Relaxed structures: Si2CGe

A uniaxial stress strained Si2CGe along [100]. Positive strain is tensile. Indices refer to the conventional cell of the ordered crystal (P-4m2). The atoms and the rest of the lattice relaxed, so that the only stress is the imposed one.

Si2CGe (P-4m2), relaxed in HSE06:
{"group": "P-4m2", "cell": {"a": 3.48, "c": 9.928}, "sites": [["C", "2g", 0, 0.5, 0.9042], ["Ge", "2g", 0, 0.5, 0.35], ["Si", "1b", 0.5, 0.5, 0], ["Si", "1c", 0.5, 0.5, 0.5], ["Si", "2e", 0, 0, 0.1977]]}

Si2CGe (P-4m2), -0.5% uniaxial strain along [100], relaxed in r2SCAN:
{"group": "Pmm2", "cell": {"a": 3.468, "b": 3.486, "c": 9.951}, "sites": [["C", "1b", 0, 0.5, 0.9033], ["C", "1c", 0.5, 0, 0.0966], ["Ge", "1b", 0, 0.5, 0.3504], ["Ge", "1c", 0.5, 0, 0.6491], ["Si", "1a", 0, 0, 0.1993], ["Si", "1a", 0, 0, 0.8011], ["Si", "1d", 0.5, 0.5, 0], ["Si", "1d", 0.5, 0.5, 0.5002]]}

Si2CGe (P-4m2), -0.5% uniaxial strain along [100], relaxed in HSE06:
{"group": "Pmm2", "cell": {"a": 3.464, "b": 3.483, "c": 9.941}, "sites": [["C", "1b", 0, 0.5, 0.904], ["C", "1c", 0.5, 0, 0.0958], ["Ge", "1b", 0, 0.5, 0.3497], ["Ge", "1c", 0.5, 0, 0.6498], ["Si", "1a", 0, 0, 0.1979], ["Si", "1a", 0, 0, 0.8025], ["Si", "1d", 0.5, 0.5, 0.0001], ["Si", "1d", 0.5, 0.5, 0.5002]]}

Si2CGe (P-4m2), -1% uniaxial strain along [100], relaxed in r2SCAN:
{"group": "Pmm2", "cell": {"a": 3.45, "b": 3.488, "c": 9.969}, "sites": [["C", "1b", 0, 0.5, 0.903], ["C", "1c", 0.5, 0, 0.0967], ["Ge", "1b", 0, 0.5, 0.3502], ["Ge", "1c", 0.5, 0, 0.6488], ["Si", "1a", 0, 0, 0.1994], ["Si", "1a", 0, 0, 0.8012], ["Si", "1d", 0.5, 0.5, 0.0001], ["Si", "1d", 0.5, 0.5, 0.5005]]}

Si2CGe (P-4m2), -1% uniaxial strain along [100], relaxed in PBEsol:
{"group": "Pmm2", "cell": {"a": 3.441, "b": 3.489, "c": 9.948}, "sites": [["C", "1b", 0, 0.5, 0.9037], ["C", "1c", 0.5, 0, 0.0956], ["Ge", "1b", 0, 0.5, 0.3485], ["Ge", "1c", 0.5, 0, 0.6495], ["Si", "1a", 0, 0, 0.1966], ["Si", "1a", 0, 0, 0.8049], ["Si", "1d", 0.5, 0.5, 0.0004], ["Si", "1d", 0.5, 0.5, 0.5009]]}

Si2CGe (P-4m2), -1% uniaxial strain along [100], relaxed in HSE06:
{"group": "Pmm2", "cell": {"a": 3.446, "b": 3.482, "c": 9.961}, "sites": [["C", "1b", 0, 0.5, 0.9038], ["C", "1c", 0.5, 0, 0.0959], ["Ge", "1b", 0, 0.5, 0.3497], ["Ge", "1c", 0.5, 0, 0.6495], ["Si", "1a", 0, 0, 0.1981], ["Si", "1a", 0, 0, 0.8025], ["Si", "1d", 0.5, 0.5, 0.0001], ["Si", "1d", 0.5, 0.5, 0.5004]]}

Si2CGe (P-4m2), -1.5% uniaxial strain along [100], relaxed in r2SCAN:
{"group": "Pmm2", "cell": {"a": 3.433, "b": 3.489, "c": 9.989}, "sites": [["C", "1b", 0, 0.5, 0.9027], ["C", "1c", 0.5, 0, 0.0968], ["Ge", "1b", 0, 0.5, 0.35], ["Ge", "1c", 0.5, 0, 0.6485], ["Si", "1a", 0, 0, 0.1996], ["Si", "1a", 0, 0, 0.8015], ["Si", "1d", 0.5, 0.5, 0.0001], ["Si", "1d", 0.5, 0.5, 0.5007]]}

Si2CGe (P-4m2), -1.5% uniaxial strain along [100], relaxed in PBEsol:
{"group": "Pmm2", "cell": {"a": 3.424, "b": 3.492, "c": 9.975}, "sites": [["C", "1b", 0, 0.5, 0.9032], ["C", "1c", 0.5, 0, 0.0957], ["Ge", "1b", 0, 0.5, 0.3482], ["Ge", "1c", 0.5, 0, 0.6491], ["Si", "1a", 0, 0, 0.1967], ["Si", "1a", 0, 0, 0.8054], ["Si", "1d", 0.5, 0.5, 0.0005], ["Si", "1d", 0.5, 0.5, 0.5013]]}

Si2CGe (P-4m2), -1.5% uniaxial strain along [100], relaxed in HSE06:
{"group": "Pmm2", "cell": {"a": 3.429, "b": 3.483, "c": 9.979}, "sites": [["C", "1b", 0, 0.5, 0.9035], ["C", "1c", 0.5, 0, 0.096], ["Ge", "1b", 0, 0.5, 0.3495], ["Ge", "1c", 0.5, 0, 0.6493], ["Si", "1a", 0, 0, 0.1983], ["Si", "1a", 0, 0, 0.8026], ["Si", "1d", 0.5, 0.5, 0.0001], ["Si", "1d", 0.5, 0.5, 0.5006]]}

Si2CGe (P-4m2), -1.5% uniaxial strain along [100], other dimensions held, relaxed in r2SCAN:
{"group": "Pmm2", "cell": {"a": 3.433, "b": 3.485, "c": 9.932}, "sites": [["C", "1b", 0, 0.5, 0.903], ["C", "1c", 0.5, 0, 0.0965], ["Ge", "1b", 0, 0.5, 0.3499], ["Ge", "1c", 0.5, 0, 0.6488], ["Si", "1a", 0, 0, 0.1993], ["Si", "1a", 0, 0, 0.8018], ["Si", "1d", 0.5, 0.5, 0.0001], ["Si", "1d", 0.5, 0.5, 0.5007]]}

Si2CGe (P-4m2), -1.5% uniaxial strain along [100], other dimensions held, relaxed in PBEsol:
{"group": "Pmm2", "cell": {"a": 3.424, "b": 3.476, "c": 9.915}, "sites": [["C", "1b", 0, 0.5, 0.9036], ["C", "1c", 0.5, 0, 0.0955], ["Ge", "1b", 0, 0.5, 0.3483], ["Ge", "1c", 0.5, 0, 0.6495], ["Si", "1a", 0, 0, 0.1963], ["Si", "1a", 0, 0, 0.8054], ["Si", "1d", 0.5, 0.5, 0.0004], ["Si", "1d", 0.5, 0.5, 0.501]]}

Si2CGe (P-4m2), -1.5% uniaxial strain along [100], other dimensions held, relaxed in HSE06:
{"group": "Pmm2", "cell": {"a": 3.429, "b": 3.481, "c": 9.923}, "sites": [["C", "1b", 0, 0.5, 0.9038], ["C", "1c", 0.5, 0, 0.0958], ["Ge", "1b", 0, 0.5, 0.3494], ["Ge", "1c", 0.5, 0, 0.6495], ["Si", "1a", 0, 0, 0.198], ["Si", "1a", 0, 0, 0.8029], ["Si", "1d", 0.5, 0.5, 0.0001], ["Si", "1d", 0.5, 0.5, 0.5006]]}
